Relaxed structures: InAlSb2

In InAlSb2, every Al atom was replaced by B, Ga or Au. Each began in the structure of InAlSb2, and the atoms and the lattice relaxed within its symmetry.

InBSb2 (P3m1), unstable to distortion according to a learned potential, relaxed in r2SCAN (VASP):
{"group": "P3m1", "cell": {"a": 4.108, "c": 7.123}, "sites": [["B", "1a", 0, 0, 0.5033], ["In", "1c", "2/3", "1/3", 0.0136], ["Sb", "1a", 0, 0, 0.8255], ["Sb", "1c", "2/3", "1/3", 0.4078]]}

InGaSb2 (P3m1), held on the lattice of InAlSb2, relaxed in r2SCAN (VASP):
{"group": "P3m1", "cell": {"a": 4.487, "c": 7.401}, "sites": [["Ga", "1a", 0, 0, 0.5002], ["In", "1c", "2/3", "1/3", 0.0023], ["Sb", "1a", 0, 0, 0.8611], ["Sb", "1c", "2/3", "1/3", 0.3866]]}
